Trigonal Ca3SnTa4O14 from first principles

Ca3SnTa4O14 was derived from Cd2Ta2O7 (Fd-3m) by replacing Cd by Ca, then replacing 25% of the Ca by Sn in an ordered pattern.

Structure relaxed by PBEsol in the program VASP. Also run on that structure: the hybrid PBE0 (VASP) and SCAN (VASP). Relaxed separately: the machine-learned potential SevenNet-0.

Computing times, on virtual CPUs of a shared server
Method | k-points | One run
PBEsol (VASP) | 4×4×4 | 2.6 min on 2 CPUs
SCAN (VASP) | 4×4×4 | 5.2 min on 4 CPUs
PBE0 (VASP) | 2×2×2 | 7.3 min on 6 CPUs
SevenNet-0 | n/a | under 1 s on 1 CPU
One run is the wall time to compute the 22-atom cell from scratch, at fixed geometry with those k-points, plus any analysis of its bands, orbitals and charges, which differs between methods.

In PBEsol, the valence edge lies off the points of symmetry and was only roughly located, which at times puts the hole mass 10% or more off.

data_Ca3SnTa4O14
_symmetry_space_group_name_H-M 'R-3m'
_symmetry_Int_Tables_number 166
_cell_length_a 7.421
_cell_length_b 7.421
_cell_length_c 18.035
_cell_angle_alpha 90
_cell_angle_beta 90
_cell_angle_gamma 120
loop_
_atom_site_label
_atom_site_fract_x
_atom_site_fract_y
_atom_site_fract_z
O1 0.0772 0.5386 0.106
O2 0.4131 0.2066 0.0228
O3 0 0 0.1279
Sn1 0 0 0
Ca1 0 0.5 0.5
Ta1 0 0 0.5
Ta2 0 0.5 0

Ca has 8 O at 2.25 to 2.66 Å; Ta has 6 O at 1.98 Å; Sn has 8 O at 2.31 to 2.69 Å.

Property | Method and value
Band gap (eV) | PBEsol gives 1.28, PBE0 gives 2.89, SCAN gives 1.44
Formation energy (eV/atom) | PBEsol gives −2.928, SevenNet-0 gives −2.877
Volume per atom (Å³) | PBEsol gives 13.03, SevenNet-0 gives 13.49
Bulk modulus (GPa) | SevenNet-0 gives 150
Harmonic-mean electron mass (m_e) | PBEsol gives 0.736, SCAN gives 0.730
Harmonic-mean hole mass (m_e) | PBEsol gives 2.47, SCAN gives 2.64

In PBEsol the gap is indirect; the valence edge is mainly O p and Sn s; the conduction edge is mainly Ta d.

At 0 K, SevenNet-0 finds a vibration that is very soft or unstable.